Relaxed structures: Pr2O2S

Films of Pr2O2S with (11-20) faces were cut to different thicknesses. Each has the bulk's composition, and bare surfaces. The in-plane lattice was held at the bulk's, and all atoms relaxed.

Pr2O2S (P-3m1), spin-polarized, relaxed in PBEsol (our DFT code):
{"group": "P-3m1", "cell": {"a": 3.882, "c": 6.678}, "sites": [["O", "2d", "1/3", "2/3", 0.6304], ["Pr", "2d", "1/3", "2/3", 0.2787], ["S", "1a", 0, 0, 0]]}

Pr2O2S (P-3m1), spin-polarized, relaxed in r2SCAN (VASP):
{"group": "P-3m1", "cell": {"a": 3.96, "c": 6.827}, "sites": [["O", "2d", "1/3", "2/3", 0.6318], ["Pr", "2d", "1/3", "2/3", 0.2783], ["S", "1a", 0, 0, 0]]}

The (11-20) surface of Pr2O2S (P-3m1), 3.9 Å film, spin-polarized, relaxed in PBEsol (our DFT code):
10
Lattice="6.6783 0 0 0 6.7233 0 0 0 14.9409" pbc="T T F"
S 0 3.362 6.443
O 2.538 1.067 6.569
O 4.14 5.657 6.569
Pr 4.799 1.102 6.718
Pr 1.879 5.621 6.718
Pr 1.879 2.26 8.223
Pr 4.799 4.464 8.223
O 4.14 2.295 8.372
O 2.538 4.428 8.372
S 0 0 8.498
